Computed properties of Tl2Na3Ag3Se4 (Cm)

Tl2Na3Ag3Se4 was derived from KAg3Se2 (C2/m) by replacing 50% of the Ag by Na in an ordered pattern, then replacing K by Tl.

Structure relaxed by PBE in the program GPAW. Also run on that structure: the hybrid HSE06@PBE (GPAW) and r2SCAN (GPAW). Relaxed separately: the machine-learned potential MACE-MPA-0.

Computing times, on virtual CPUs of a shared server
Method | k-points | One run
PBE (GPAW) | 5×5×3 | 3.1 min on 6 CPUs
r2SCAN (GPAW) | 5×5×3 | 15 min on 8 CPUs
HSE06@PBE (GPAW) | 3×3×2 | 7.1 min on 4 CPUs
MACE-MPA-0 | n/a | under 1 s on 1 CPU
One run is the wall time to compute the 12-atom cell from scratch, at fixed geometry with those k-points, plus any analysis of its bands, orbitals and charges, which differs between methods.

Spin-orbit coupling is left out of the properties listed below, though the crystal holds Tl.

The crystal is monoclinic (Cm). Its primitive cell in fractional coordinates:
a, b, c = 4.676, 9.757, 9.443 Å; α, β, γ = 125.35°, 90°, 103.86°
Tl 0.8843 0.7687 0.9355
Tl 0.1493 0.2986 0.9922
Se 0.4992 0.9985 0.2579
Se 0.5019 0.0038 0.7763
Se 0.7814 0.5629 0.3272
Se 0.2262 0.4525 0.7606
Ag 0.932 0.864 0.6571
Ag 0.0863 0.1726 0.4171
Ag 0.6395 0.2791 0.29
Na 0.2909 0.5818 0.5516
Na 0.3879 0.7759 0.3651
Na 0.6209 0.2418 0.6694

Property | Method and value
Band gap (eV) | PBE gives 1.11, HSE06@PBE gives 1.66, r2SCAN gives 1.35
Formation energy (eV/atom) | PBE gives −0.509, MACE-MPA-0 gives −0.526
Volume per atom (Å³) | PBE gives 27.99, MACE-MPA-0 gives 28.59
Bulk modulus (GPa) | MACE-MPA-0 gives 18

In PBE the gap is direct.

At 0 K, MACE-MPA-0 finds no imaginary vibration in a supercell of 24 atoms.